Relaxed structures: In4GaAl3Sb8

One point defect at a time was put into In4GaAl3Sb8: Ga-on-In antisite (site 1 of 2); Sb vacancy (next to 1 Ga and 3 In). The perfect cell has 32 atoms. Its lattice was held, and the atoms relaxed.

In4GaAl3Sb8 (R3m), relaxed in r2SCAN:
{"group": "R3m", "cell": {"a": 8.99, "c": 22.059}, "sites": [["Al", "9b", 0.1668, 0.3335, 0.333], ["Ga", "3a", 0, 0, 0.0001], ["In", "3a", 0, 0, 0.5007], ["In", "9b", 0.0006, 0.5003, 0.5006], ["Sb", "3a", 0, 0, 0.1207], ["Sb", "3a", 0, 0, 0.6292], ["Sb", "9b", 0.0002, 0.5001, 0.1204], ["Sb", "9b", 0.0008, 0.5004, 0.6291]]}

In4GaAl3Sb8 (R3m), relaxed in PBEsol:
{"group": "R3m", "cell": {"a": 8.951, "c": 21.944}, "sites": [["Al", "9b", 0.1667, 0.3334, 0.3328], ["Ga", "3a", 0, 0, 0], ["In", "3a", 0, 0, 0.5007], ["In", "9b", 0.0005, 0.5002, 0.5007], ["Sb", "3a", 0, 0, 0.1208], ["Sb", "3a", 0, 0, 0.6291], ["Sb", "9b", 0.0001, 0.5001, 0.1205], ["Sb", "9b", 0.0011, 0.5006, 0.6291]]}

A neutral Ga-on-In antisite (site 1 of 2) in In4GaAl3Sb8 (R3m), 32-atom cell, relaxed in r2SCAN:
{"group": "R3m", "cell": {"a": 8.99, "c": 44.119}, "sites": [["Al", "9b", 0.0022, 0.5011, 0.9991], ["Al", "9b", 0.1676, 0.3353, 0.834], ["Ga", "3a", 0, 0, 0.25], ["Ga", "3a", 0, 0, 0.5], ["Ga", "3a", 0, 0, 0.9999], ["In", "3a", 0, 0, 0.7504], ["In", "9b", 0.1669, 0.3338, 0.0836], ["In", "9b", 0.1671, 0.3343, 0.5835], ["Sb", "3a", 0, 0, 0.0603], ["Sb", "3a", 0, 0, 0.3114], ["Sb", "3a", 0, 0, 0.5603], ["Sb", "3a", 0, 0, 0.8155], ["Sb", "9b", 0.0008, 0.5004, 0.0599], ["Sb", "9b", 0.167, 0.334, 0.148], ["Sb", "9b", 0.167, 0.3341, 0.6478], ["Sb", "9b", 0.173, 0.3461, 0.8948]]}

A neutral Ga-on-In antisite (site 1 of 2) in In4GaAl3Sb8 (R3m), 32-atom cell, relaxed in PBEsol:
{"group": "R3m", "cell": {"a": 8.951, "c": 43.888}, "sites": [["Al", "9b", 0.0022, 0.5011, 0.9991], ["Al", "9b", 0.1676, 0.3353, 0.8339], ["Ga", "3a", 0, 0, 0.25], ["Ga", "3a", 0, 0, 0.5], ["Ga", "3a", 0, 0, 0.9999], ["In", "3a", 0, 0, 0.7504], ["In", "9b", 0.1669, 0.3338, 0.0836], ["In", "9b", 0.1672, 0.3344, 0.5835], ["Sb", "3a", 0, 0, 0.0603], ["Sb", "3a", 0, 0, 0.3114], ["Sb", "3a", 0, 0, 0.5604], ["Sb", "3a", 0, 0, 0.8155], ["Sb", "9b", 0.0007, 0.5003, 0.0599], ["Sb", "9b", 0.1671, 0.3342, 0.148], ["Sb", "9b", 0.1672, 0.3343, 0.6478], ["Sb", "9b", 0.173, 0.346, 0.8948]]}

A neutral Sb vacancy (next to 1 Ga and 3 In) in In4GaAl3Sb8 (R3m), 32-atom cell, relaxed in r2SCAN:
{"group": "R3m", "cell": {"a": 8.99, "c": 44.119}, "sites": [["Al", "9b", 0.0013, 0.5006, 0.5], ["Al", "9b", 0.0044, 0.5022, 0.002], ["Ga", "3a", 0, 0, 0.4975], ["Ga", "3a", 0, 0, 0.9943], ["In", "3a", 0, 0, 0.2505], ["In", "3a", 0, 0, 0.7487], ["In", "9b", 0.001, 0.5005, 0.2505], ["In", "9b", 0.0444, 0.5222, 0.7486], ["Sb", "3a", 0, 0, 0.3148], ["Sb", "3a", 0, 0, 0.5595], ["Sb", "3a", 0, 0, 0.8139], ["Sb", "9b", 0.0004, 0.5002, 0.5607], ["Sb", "9b", 0.004, 0.502, 0.8138], ["Sb", "9b", 0.0052, 0.5026, 0.3156], ["Sb", "9b", 0.0082, 0.5041, 0.0621]]}

A neutral Sb vacancy (next to 1 Ga and 3 In) in In4GaAl3Sb8 (R3m), 32-atom cell, relaxed in PBEsol:
{"group": "R3m", "cell": {"a": 8.951, "c": 43.888}, "sites": [["Al", "9b", 0.0018, 0.5009, 0.4999], ["Al", "9b", 0.0038, 0.5019, 0.0018], ["Ga", "3a", 0, 0, 0.4972], ["Ga", "3a", 0, 0, 0.9967], ["In", "3a", 0, 0, 0.2505], ["In", "3a", 0, 0, 0.7483], ["In", "9b", 0.0007, 0.5004, 0.2507], ["In", "9b", 0.0465, 0.5232, 0.7483], ["Sb", "3a", 0, 0, 0.3147], ["Sb", "3a", 0, 0, 0.5595], ["Sb", "3a", 0, 0, 0.8135], ["Sb", "9b", 0.0006, 0.5003, 0.5607], ["Sb", "9b", 0.0042, 0.5021, 0.3158], ["Sb", "9b", 0.0044, 0.5022, 0.8136], ["Sb", "9b", 0.0093, 0.5046, 0.0622]]}
